Mg2PtPd (P4/mmm)

The starting structure is a calculated one from the Open Quantum Materials Database.

Structure relaxed by PBEsol in our DFT code. Relaxed separately: the hybrid HSE06 (our DFT code).

Computing times, on virtual CPUs of a shared AMD EPYC server
Method | k-points | One run
PBEsol (our DFT code) | 12×12×5 | 18 s on 1 CPU
SCAN (VASP) | 12×12×5 | not given
TM (VASP) | 12×12×5 | not given
HSE06 (our DFT code) | 10×10×4 | 44 s on 2 CPUs
HSE12s (our DFT code) | 10×10×4 | 46 s on 2 CPUs
One run is the wall time to compute the 4-atom cell from scratch, at fixed geometry with those k-points, plus any analysis of its bands, orbitals and charges, which differs between methods.

The plasma energy is the unscreened one, from the bands' slopes on the Fermi surface, which was sampled on a fine grid of its own, and not on the k-mesh. It is not the plasmon's energy, which is shifted by transitions between bands. Among metals that have been measured, Drude fits to optical data mostly come within 10% of such values for simple and noble metals. They are up to about 40% lower for transition metals and their compounds, and lower still for strongly correlated ones. The mean over directions is a root mean square. Spin-orbit coupling can matter with Pt: in tests on metals with 5d elements, it lowered the plasma energy by 5% typically and 17% at most. The resistivity is only the part that phonons cause in a perfect, ordered crystal, by the Boltzmann equation with harmonic phonons and no thermal expansion. In tests, half of 74 compounds measured 1.1 to 2 times r2SCAN's value, or 1.2 to 2.1 times PBEsol's, in part from their defects. A quarter measured more, carbides often several times as much, and a few about a third less than was computed. Spin-orbit coupling is left out, and can matter with Pt: in tests with Ta, W, Re, Ir and Pt, leaving it out put the resistivity 4 to 36% low. The mean over directions is the inverse of the mean conductivity, and is near a polycrystal's value. HSE06 tends to make a metal's bands too wide and its moments too large, so a GGA is often nearer to measurement.

The crystal is tetragonal, P4/mmm (No. 123), with a = 2.988 Å, c = 6.897 Å. Its sites are Mg 2g (0, 0, 0.251); Pd 1c (1/2, 1/2, 0); Pt 1d (1/2, 1/2, 1/2).

At 0 K, PBEsol finds no imaginary vibration in a supercell of 128 atoms.

Method | Formation energy (eV/atom) | Volume per atom (Å³) | Resistivity from phonons at 300 K (mean over directions), in μΩ cm | Drude plasma energy (mean over directions), in eV
PBEsol | −0.763 | 15.40 | 2.89 | 6.86
HSE06 | −0.930 | 15.60 | n/a | n/a

It has no band gap in PBEsol. It has none in HSE06 or HSE12s either.